K2AuBrCl3 (Amm2)

This crystal was built from K2AuBr4 (P4/mmm) by replacing 75% of the Br by Cl in an ordered pattern.

How was it computed?
Structure relaxed by r2SCAN in a DFT program. Relaxed separately: the hybrid HSE06 and PBEsol.

Computing times, on virtual CPUs of a shared AMD EPYC server
Method | k-points | One run
r2SCAN | 5×5×9 | 79 s on 1 CPU
PBEsol | 5×5×9 | 48 s on 1 CPU
r2SCAN+SOC | 5×5×9 | 61 s on 2 CPUs
HSE06 | 4×4×7 | 85 s on 2 CPUs
HSEsol | 4×4×7 | 79 s on 2 CPUs
One run is the wall time to compute the 7-atom cell from scratch, at fixed geometry with those k-points, plus any analysis of its bands, orbitals and charges, which differs between methods.

The formation energy's elemental references include the Br2 molecule. HSE06 tends to make a metal's bands too wide and its moments too large, so a GGA is often nearer to measurement. The density of states is a broadened average over interpolated bands, and can be 20% or more from the value at the Fermi level itself. A review of the runs doubts the band gap and density of states, as a missing or small moment may come from starting with too little spin, or none.

Where are the atoms?
The crystal is orthorhombic (Amm2). Its primitive cell in POSCAR format:
K2AuBrCl3
1.0
7.2291 0.1584 0
0.1584 7.2291 0
0 0 4.1064
K Cl Br Au
2 3 1 1
Direct
0.9855 0.4923 0.5
0.5077 0.0145 0.5
0.2312 0.2346 0
0.7654 0.7688 0
0.7536 0.2464 0
0.2561 0.7439 0
0.0005 0.9995 0

What does the calculation predict?
Property | Method and value
Formation energy (eV/atom) | r2SCAN gives −1.425, HSE06 gives −1.273, PBEsol gives −1.263
Volume per atom (Å³) | r2SCAN gives 30.64, HSE06 gives 31.87, PBEsol gives 29.85
Bulk modulus (GPa) | HSE06 gives 12, PBEsol gives 13
Density of states within 0.4 eV of E_F (states/eV per atom) | r2SCAN gives 0.33, HSE06 gives 0.32, PBEsol gives 0.31
Shear modulus (GPa) | HSE06 gives 6, PBEsol gives 7
Debye temperature from elasticity (K) | HSE06 gives 142, PBEsol gives 151

It has no band gap in r2SCAN, and the states at the Fermi level are mainly Cl p and Au d. It has none in HSE06 or HSEsol either.

What is known of its stability?
At 0 K, r2SCAN finds no imaginary vibration at the zone centre.